Ti2AgZn (P4/mmm)

This crystal was built from Ti2PdZn (P4/mmm; itself made from CuZr by substitution) by replacing Pd by Ag.

VASP relaxed the cell in PBEsol, with PBE PAW potentials (Ti_sv, Zn, Ag), a 450 eV cutoff, Gaussian smearing of 0.1 eV. A copy was also relaxed with the machine-learned potential MACE-MPA-0.

Computing times, on virtual CPUs of a shared server
Method | k-points | One run
PBEsol (VASP) | 13×13×7 | 4.5 min on 2 CPUs
MACE-MPA-0 | n/a | under 1 s on 1 CPU
One run is the wall time to compute the 4-atom cell from scratch, at fixed geometry with those k-points, plus any analysis of its bands, orbitals and charges, which differs between methods.

The cell's proportions changed by 50% as it relaxed. The density of states is a broadened average over interpolated bands, and can be 20% or more from the value at the Fermi level itself. The Fermi velocity is from interpolated bands, which at times puts it 10 to 20% too low. Bulk Ti2AgZn was computed with parallel spins. At its relaxed geometry under PBEsol, the lower of two antiparallel starts ends within 15 meV per magnetic atom, so the true order is left open.

Tetragonal, P4/mmm (No. 123), with a = 2.812 Å, c = 7.884 Å
Ti 2h (1/2, 1/2, 0.263)
Zn 1b (0, 0, 1/2)
Ag 1a (0, 0, 0)

Formation energy (eV/atom): PBEsol gives −0.079, MACE-MPA-0 gives −0.050
Spin moment per atom (μB): PBEsol gives 0.05
Volume per atom (Å³): PBEsol gives 15.59, MACE-MPA-0 gives 16.49
Bulk modulus (GPa): MACE-MPA-0 gives 117
Density of states at E_F (states/eV per atom): PBEsol gives 1.27
Mean Fermi velocity (10⁵ m/s): PBEsol gives 2.9

It has no band gap in PBEsol, and the states at the Fermi level are mainly Ti d. Local-orbital vdW-DF in the program SIESTA disagrees on the spin moment per atom, giving 0.25 μB.

At 0 K, MACE-MPA-0 finds no imaginary vibration in a supercell of 64 atoms.